Relaxed structures: HfRu

Biaxial strain was applied to HfRu in the (110) plane. Positive strain is tensile. The atoms and the rest of the lattice relaxed, so that the only stress is the imposed one.

HfRu (Pm-3m), -1% biaxial strain in the (110) plane, relaxed in PBEsol:
{"group": "Cmmm", "cell": {"a": 4.494, "b": 4.578, "c": 3.178}, "sites": [["Hf", "2a", 0, 0, 0], ["Ru", "2c", 0, 0.5, 0.5]]}

HfRu (Pm-3m), -2% biaxial strain in the (110) plane, relaxed in PBEsol:
{"group": "Cmmm", "cell": {"a": 4.448, "b": 4.617, "c": 3.145}, "sites": [["Hf", "2a", 0, 0, 0], ["Ru", "2c", 0, 0.5, 0.5]]}

HfRu (Pm-3m), -3% biaxial strain in the (110) plane, relaxed in PBEsol:
{"group": "Cmmm", "cell": {"a": 4.403, "b": 4.655, "c": 3.113}, "sites": [["Hf", "2a", 0, 0, 0], ["Ru", "2c", 0, 0.5, 0.5]]}

HfRu (Pm-3m), -3% biaxial strain in the (110) plane, other dimensions held, relaxed in PBEsol:
{"group": "Cmmm", "cell": {"a": 4.403, "b": 4.539, "c": 3.113}, "sites": [["Hf", "2a", 0, 0, 0], ["Ru", "2c", 0, 0.5, 0.5]]}
